Relaxed structures: Sn4S7Se

A uniaxial stress strained Sn4S7Se along [0001]. Positive strain is tensile. Indices refer to the conventional cell of the ordered crystal (R3m). On the cubic axes of the simpler crystal in which S and Se aren't told apart, [0001] is of the type <111>. The atoms and the rest of the lattice relaxed, so that the only stress is the imposed one.

Sn4S7Se (R3m), -2% uniaxial strain along [0001], relaxed in PBE (VASP):
{"group": "R3m", "cell": {"a": 7.562, "c": 17.865}, "sites": [["S", "3a", 0, 0, 0.6239], ["S", "9b", 0.0112, 0.5056, 0.1268], ["S", "9b", 0.1727, 0.3454, 0.9582], ["Se", "3a", 0, 0, 0.1185], ["Sn", "3a", 0, 0, 0.3759], ["Sn", "9b", 0.1676, 0.3353, 0.2089]]}

Sn4S7Se (R3m), -1% uniaxial strain along [0001], relaxed in PBE (VASP):
{"group": "R3m", "cell": {"a": 7.547, "c": 18.047}, "sites": [["S", "3a", 0, 0, 0.6232], ["S", "9b", 0.0113, 0.5056, 0.127], ["S", "9b", 0.1728, 0.3455, 0.958], ["Se", "3a", 0, 0, 0.1193], ["Sn", "3a", 0, 0, 0.3759], ["Sn", "9b", 0.1676, 0.3352, 0.2089]]}

Sn4S7Se (R3m), +1% uniaxial strain along [0001], relaxed in PBE (VASP):
{"group": "R3m", "cell": {"a": 7.519, "c": 18.412}, "sites": [["S", "3a", 0, 0, 0.6217], ["S", "9b", 0.0116, 0.5058, 0.1274], ["S", "9b", 0.1729, 0.3458, 0.9575], ["Se", "3a", 0, 0, 0.1209], ["Sn", "3a", 0, 0, 0.3759], ["Sn", "9b", 0.1676, 0.3352, 0.2089]]}

Sn4S7Se (R3m), +2% uniaxial strain along [0001], relaxed in PBE (VASP):
{"group": "R3m", "cell": {"a": 7.507, "c": 18.594}, "sites": [["S", "3a", 0, 0, 0.621], ["S", "9b", 0.0118, 0.5059, 0.1276], ["S", "9b", 0.173, 0.346, 0.9573], ["Se", "3a", 0, 0, 0.1217], ["Sn", "3a", 0, 0, 0.3759], ["Sn", "9b", 0.1676, 0.3352, 0.2089]]}

Sn4S7Se (R3m), +2% uniaxial strain along [0001], other dimensions held, relaxed in PBE (VASP):
{"group": "R3m", "cell": {"a": 7.534, "c": 18.594}, "sites": [["S", "3a", 0, 0, 0.3792], ["S", "9b", 0.0137, 0.5068, 0.3761], ["S", "9b", 0.1731, 0.3462, 0.2056], ["Se", "3a", 0, 0, 0.8781], ["Sn", "3a", 0, 0, 0.6241], ["Sn", "9b", 0.0019, 0.5009, 0.1244]]}
